Computed properties of Hf2Ir3 (I4/mmm)

This crystal was modelled from V2Rh3 (Immm) by replacing V by Hf, then replacing Rh by Ir.

We optimised the atoms and lattice with plane-wave r2SCAN in VASP, keeping the symmetry. For comparison we relaxed it with PBEsol (VASP) and the machine-learned potential PET-OMAD-S.

Computing times, on virtual CPUs of a shared Intel Xeon server
Method | k-points | One run
r2SCAN (VASP) | 10×10×10 | not given
r2SCAN (GPAW) | 10×10×10 | 12 min on 8 CPUs
PBEsol (VASP) | 10×10×10 | not given
TM (VASP) | 10×10×10 | not given
rSCAN (VASP) | 10×10×10 | not given
PET-OMAD-S | n/a | under 1 s on 1 CPU
One run is the wall time to compute the 5-atom cell from scratch, at fixed geometry with those k-points, plus any analysis of its bands, orbitals and charges, which differs between methods.

A machine-learned potential finds that this structure, once disturbed, distorts and gains at least 52 meV per atom. The density of states is a broadened average over interpolated bands, and can be 20% or more from the value at the Fermi level itself.

Formation energy (eV/atom): r2SCAN gives −0.803, PBEsol gives −0.689, PET-OMAD-S gives −0.643
Volume per atom (Å³): r2SCAN gives 16.90, PBEsol gives 16.59, PET-OMAD-S gives 16.67
Density of states within 0.4 eV of E_F (states/eV per atom): r2SCAN gives 0.72, PBEsol gives 0.76

It has no band gap in r2SCAN, and the states at the Fermi level are mainly Ir d.

At 0 K, PET-OMAD-S finds it unstable against strain.

{"space_group": "I4/mmm (No. 139)", "abc_angstrom": [3.319, 3.319, 15.339], "angles": [90, 90, 90], "sites": [["Hf", "4e", 0, 0, 0.393], ["Ir", "2a", 0, 0, 0], ["Ir", "4e", 0, 0, 0.1909]]}